Relaxed structures: Zr6PdIn

Films of Zr6PdIn with (100) faces were cut to different thicknesses. Each has the bulk's composition, and bare surfaces. Indices refer to the conventional cell of the ordered crystal (I4/mmm). On the tetragonal axes of the simpler crystal in which Pd and In aren't told apart, (100) is of the type {110}. The in-plane lattice was held at the bulk's, and all atoms relaxed.

Zr6PdIn (I4/mmm), relaxed in PBEsol:
{"group": "I4/mmm", "cell": {"a": 4.41, "c": 17.272}, "sites": [["In", "2b", 0, 0, 0.5], ["Pd", "2a", 0, 0, 0], ["Zr", "4e", 0, 0, 0.2492], ["Zr", "8g", 0, 0.5, 0.12]]}

The (100) surface of Zr6PdIn (I4/mmm), 4.4 Å film, relaxed in r2SCAN:
16
Lattice="17.401 0 0 0 4.4784 0 0 0 15.2053" pbc="T T F"
In 0 2.239 5.961
Zr 2.191 0 6.279
Zr 15.21 0 6.279
Zr 4.463 2.239 6.647
Zr 12.938 2.239 6.647
Zr 6.766 0 6.823
Zr 10.635 0 6.823
Pd 8.701 2.239 7.385
Pd 0 0 7.82
Zr 1.935 2.239 8.383
Zr 15.466 2.239 8.383
Zr 4.237 0 8.558
Zr 13.164 0 8.558
Zr 6.51 2.239 8.926
Zr 10.891 2.239 8.926
In 8.701 0 9.245

The (100) surface of Zr6PdIn (I4/mmm), 4.4 Å film, relaxed in PBEsol:
16
Lattice="17.272 0 0 0 4.4103 0 0 0 15.2053" pbc="T T F"
In 0 2.205 5.985
Zr 2.2 0 6.295
Zr 15.072 0 6.295
Zr 4.431 2.205 6.646
Zr 12.841 2.205 6.646
Zr 6.711 0 6.828
Zr 10.561 0 6.828
Pd 8.636 2.205 7.378
Pd 0 0 7.827
Zr 1.925 2.205 8.377
Zr 15.347 2.205 8.377
Zr 4.205 0 8.559
Zr 13.067 0 8.559
Zr 6.436 2.205 8.91
Zr 10.836 2.205 8.91
In 8.636 0 9.22

The (100) surface of Zr6PdIn (I4/mmm), 6.6 Å film, relaxed in r2SCAN:
24
Lattice="17.401 0 0 0 4.4784 0 0 0 17.4105" pbc="T T F"
Zr 6.81 0 6.408
Zr 10.591 0 6.408
In 0 2.239 6.472
Zr 4.465 2.239 6.619
Zr 12.936 2.239 6.619
Zr 2.106 0 6.678
Zr 15.295 0 6.678
Pd 8.701 2.239 6.709
Pd 0 0 8.705
Zr 4.541 0 8.705
In 8.701 0 8.705
Zr 12.86 0 8.705
Zr 2.185 2.239 8.705
Zr 6.74 2.239 8.705
Zr 10.661 2.239 8.705
Zr 15.216 2.239 8.705
Zr 2.106 0 10.732
Zr 15.295 0 10.732
Pd 8.701 2.239 10.701
Zr 4.465 2.239 10.791
Zr 12.936 2.239 10.791
In 0 2.239 10.939
Zr 6.81 0 11.002
Zr 10.591 0 11.002

The (100) surface of Zr6PdIn (I4/mmm), 6.6 Å film, relaxed in PBEsol:
24
Lattice="17.272 0 0 0 4.4103 0 0 0 17.4105" pbc="T T F"
Zr 6.749 0 6.426
Zr 10.523 0 6.426
In 0 2.205 6.469
Zr 4.436 2.205 6.642
Zr 12.836 2.205 6.642
Zr 2.12 0 6.702
Zr 15.152 0 6.702
Pd 8.636 2.205 6.726
Pd 0 0 8.705
Zr 4.476 0 8.705
In 8.636 0 8.705
Zr 12.796 0 8.705
Zr 2.118 2.205 8.705
Zr 6.675 2.205 8.705
Zr 10.597 2.205 8.705
Zr 15.154 2.205 8.705
Zr 2.12 0 10.708
Zr 15.152 0 10.708
Pd 8.636 2.205 10.684
Zr 4.436 2.205 10.768
Zr 12.836 2.205 10.768
In 0 2.205 10.942
Zr 6.749 0 10.984
Zr 10.523 0 10.984

The (100) surface of Zr6PdIn (I4/mmm), 8.8 Å film, relaxed in r2SCAN:
32
Lattice="17.401 0 0 0 4.4784 0 0 0 19.6158" pbc="T T F"
In 0 2.239 6.292
Zr 2.094 0 6.466
Zr 15.307 0 6.466
Zr 4.586 2.239 6.544
Zr 12.815 2.239 6.544
Zr 6.976 0 6.629
Zr 10.425 0 6.629
Pd 8.701 2.239 6.948
Pd 0 0 8.349
Zr 2.259 2.239 8.496
Zr 15.142 2.239 8.496
Zr 4.457 0 8.589
Zr 12.944 0 8.589
Zr 6.632 2.239 8.864
Zr 10.769 2.239 8.864
In 8.701 0 9.087
In 0 2.239 10.529
Zr 2.069 0 10.752
Zr 15.332 0 10.752
Zr 4.244 2.239 11.027
Zr 13.157 2.239 11.027
Zr 6.441 0 11.12
Zr 10.96 0 11.12
Pd 8.701 2.239 11.267
Pd 0 0 12.668
Zr 1.725 2.239 12.987
Zr 15.676 2.239 12.987
Zr 4.115 0 13.072
Zr 13.286 0 13.072
Zr 6.607 2.239 13.15
Zr 10.794 2.239 13.15
In 8.701 0 13.324

The (100) surface of Zr6PdIn (I4/mmm), 8.8 Å film, relaxed in PBEsol:
32
Lattice="17.272 0 0 0 4.4103 0 0 0 19.6158" pbc="T T F"
In 0 2.205 6.371
Zr 2.114 0 6.494
Zr 15.158 0 6.494
Zr 4.576 2.205 6.575
Zr 12.696 2.205 6.575
Zr 6.919 0 6.682
Zr 10.353 0 6.682
Pd 8.636 2.205 7.001
Pd 0 0 8.397
Zr 2.268 2.205 8.49
Zr 15.004 2.205 8.49
Zr 4.432 0 8.599
Zr 12.84 0 8.599
Zr 6.585 2.205 8.898
Zr 10.687 2.205 8.898
In 8.636 0 9.145
In 0 2.205 10.471
Zr 2.051 0 10.718
Zr 15.221 0 10.718
Zr 4.204 2.205 11.017
Zr 13.068 2.205 11.017
Zr 6.368 0 11.126
Zr 10.904 0 11.126
Pd 8.636 2.205 11.219
Pd 0 0 12.615
Zr 1.717 2.205 12.934
Zr 15.555 2.205 12.934
Zr 4.06 0 13.041
Zr 13.212 0 13.041
Zr 6.522 2.205 13.121
Zr 10.75 2.205 13.121
In 8.636 0 13.245

The (100) surface of Zr6PdIn (I4/mmm), 11.0 Å film, relaxed in r2SCAN:
40
Lattice="17.401 0 0 0 4.4784 0 0 0 21.8211" pbc="T T F"
In 0 2.239 6.202
Zr 2.016 0 6.462
Zr 15.385 0 6.462
Zr 6.872 0 6.585
Zr 10.529 0 6.585
Zr 4.403 2.239 6.55
Zr 12.998 2.239 6.55
Pd 8.701 2.239 6.869
Pd 0 0 8.456
Zr 4.325 0 8.571
Zr 13.076 0 8.571
Zr 2.07 2.239 8.59
Zr 15.331 2.239 8.59
Zr 6.583 2.239 8.751
Zr 10.818 2.239 8.751
In 8.701 0 8.954
Zr 2.076 0 10.911
Zr 6.405 0 10.911
Zr 10.996 0 10.911
Zr 15.325 0 10.911
In 0 2.239 10.911
Zr 4.251 2.239 10.911
Pd 8.701 2.239 10.911
Zr 13.15 2.239 10.911
In 8.701 0 12.867
Zr 6.583 2.239 13.071
Zr 10.818 2.239 13.071
Zr 2.07 2.239 13.231
Zr 15.331 2.239 13.231
Zr 4.325 0 13.25
Zr 13.076 0 13.25
Pd 0 0 13.365
Pd 8.701 2.239 14.952
Zr 6.872 0 15.236
Zr 10.529 0 15.236
Zr 4.403 2.239 15.271
Zr 12.998 2.239 15.271
Zr 2.016 0 15.359
Zr 15.385 0 15.359
In 0 2.239 15.619

The (100) surface of Zr6PdIn (I4/mmm), 11.0 Å film, relaxed in PBEsol:
40
Lattice="17.272 0 0 0 4.4103 0 0 0 21.8211" pbc="T T F"
In 0 2.205 6.315
Zr 2.042 0 6.523
Zr 15.23 0 6.523
Zr 6.799 0 6.625
Zr 10.473 0 6.625
Zr 4.375 2.205 6.603
Zr 12.897 2.205 6.603
Pd 8.636 2.205 6.914
Pd 0 0 8.582
Zr 4.294 0 8.605
Zr 12.978 0 8.605
Zr 2.06 2.205 8.632
Zr 15.212 2.205 8.632
Zr 6.532 2.205 8.77
Zr 10.74 2.205 8.77
In 8.636 0 8.977
Zr 2.063 0 10.911
Zr 6.353 0 10.911
Zr 10.919 0 10.911
Zr 15.209 0 10.911
In 0 2.205 10.911
Zr 4.228 2.205 10.911
Pd 8.636 2.205 10.911
Zr 13.044 2.205 10.911
In 8.636 0 12.844
Zr 6.532 2.205 13.051
Zr 10.74 2.205 13.051
Pd 0 0 13.239
Zr 4.294 0 13.216
Zr 12.978 0 13.216
Zr 2.06 2.205 13.189
Zr 15.212 2.205 13.189
Pd 8.636 2.205 14.907
Zr 6.799 0 15.196
Zr 10.473 0 15.196
Zr 4.375 2.205 15.218
Zr 12.897 2.205 15.218
Zr 2.042 0 15.298
Zr 15.23 0 15.298
In 0 2.205 15.506
